Nb4MnAs (P4/mcc)

The starting structure is that of Nb4NiP (P4/mcc), with Ni replaced by Mn, and P replaced by As.

VASP relaxed the atoms and the lattice in PBE, with PBE PAW potentials (Mn_pv, As, Nb_pv), a 520 eV cutoff, Gaussian smearing of 0.1 eV and 5×4×2 k-points along the computed cell's own vectors. The spins are collinear and spin–orbit coupling is left out, so no moment has an orbital part. An atom's moment is the part within a sphere round it, so the atoms' moments needn't add up to the cell's. In a test, such moments on V to Ni lay typically 0.2 to 0.4 μB from measured ordered moments. In a test, a search of spin orders like the one below ended with antiparallel spins for three in four known antiferromagnets, and with parallel ones for seven in eight ferromagnets.

Computing times, on virtual CPUs of a shared Intel Xeon server
Method | k-points | Work | Runs | Total CPU time
PBE (VASP) | 5×4×2 | 1 cell of 24 atoms, relaxed | 10 | 12 h
A total includes any relaxation, mostly from another method's geometry, and further runs for band edges, spin states, other properties or references, whose cells and meshes can differ.

The PBE formation energy is against the pure elements, each relaxed by the same method, and has no fitted corrections. In a test on known compounds, such values lay typically 0.05 eV per atom from measured enthalpies, and over 0.18 in one case of ten. It doesn't show whether the crystal is stable against other compounds.

The crystal is tetragonal (P4/mcc). Its 24-atom cell in POSCAR format:
Nb4MnAs
1.0
0 0 5.2089
6.2425 0 0
0 12.485 0
Mn As Nb
4 4 16
Direct
0.25 0 0
0.75 0 0
0.25 0 0.5
0.75 0 0.5
0.25 0.5 0.25
0.75 0.5 0.25
0.25 0.5 0.75
0.75 0.5 0.75
0.5 0.6708 0.0748
0.5 0.3292 0.4252
0.5 0.8504 0.3354
0.5 0.1496 0.1646
0 0.3292 0.0748
0 0.6708 0.4252
0 0.1496 0.3354
0 0.8504 0.1646
0.5 0.6708 0.5748
0.5 0.3292 0.9252
0.5 0.8504 0.8354
0.5 0.1496 0.6646
0 0.3292 0.5748
0 0.6708 0.9252
0 0.1496 0.8354
0 0.8504 0.6646

Spin moments in μB, in the same order of atoms:
PBE: 0.90 0.90 −0.90 −0.90 0.00 0.00 0.00 0.00 −0.03 0.03 0.01 −0.01 −0.03 0.03 0.01 −0.01 0.03 −0.03 −0.01 0.01 0.03 −0.03 −0.01 0.01

Net spin moment of the 24-atom cell: PBE gives 0.00 μB
Formation energy: PBE gives −0.190 eV/atom
Volume: PBE gives 16.92 Å³ per atom

In PBE the state given has antiparallel spins that cancel, and no gap or one of under 0.1 eV. Its spins started with sizes of 4 μB on Mn. The cell was doubled to hold this order. The crystal was first relaxed from a start with parallel spins, and two other patterns of signs were then tried at that geometry. The lower lay 4 meV per atom of Mn below the first state, so it was relaxed in its turn and is the one given. The first had parallel spins, with a net moment of 0.87 μB for this cell. So small a difference leaves the true order open. The relaxation kept the symmetry of the atoms and their starting spins. Any distortions of under 0.02 Å were then averaged out.